Relaxed structures: C3Si

Biaxial strain was applied to C3Si in the (001) plane. Positive strain is tensile. The atoms and the rest of the lattice relaxed, so that the only stress is the imposed one.

C3Si (P-4m2), -2% biaxial strain in the (001) plane, relaxed in PBEsol (Quantum ESPRESSO):
{"group": "P-4m2", "cell": {"a": 2.727, "c": 4.131}, "sites": [["C", "1c", 0.5, 0.5, 0.5], ["C", "2g", 0, 0.5, 0.2914], ["Si", "1a", 0, 0, 0]]}

C3Si (P-4m2), -1% biaxial strain in the (001) plane, relaxed in PBEsol (Quantum ESPRESSO):
{"group": "P-4m2", "cell": {"a": 2.755, "c": 4.114}, "sites": [["C", "1c", 0.5, 0.5, 0.5], ["C", "2g", 0, 0.5, 0.2905], ["Si", "1a", 0, 0, 0]]}

C3Si (P-4m2), +1% biaxial strain in the (001) plane, relaxed in PBEsol (Quantum ESPRESSO):
{"group": "P-4m2", "cell": {"a": 2.81, "c": 4.079}, "sites": [["C", "1c", 0.5, 0.5, 0.5], ["C", "2g", 0, 0.5, 0.2885], ["Si", "1a", 0, 0, 0]]}

C3Si (P-4m2), +2% biaxial strain in the (001) plane, relaxed in PBEsol (Quantum ESPRESSO):
{"group": "P-4m2", "cell": {"a": 2.838, "c": 4.062}, "sites": [["C", "1c", 0.5, 0.5, 0.5], ["C", "2g", 0, 0.5, 0.2875], ["Si", "1a", 0, 0, 0]]}

C3Si (P-4m2), +2% biaxial strain in the (001) plane, other dimensions held, relaxed in PBEsol (Quantum ESPRESSO):
{"group": "P-4m2", "cell": {"a": 2.838, "c": 4.097}, "sites": [["C", "1c", 0.5, 0.5, 0.5], ["C", "2g", 0, 0.5, 0.2876], ["Si", "1a", 0, 0, 0]]}
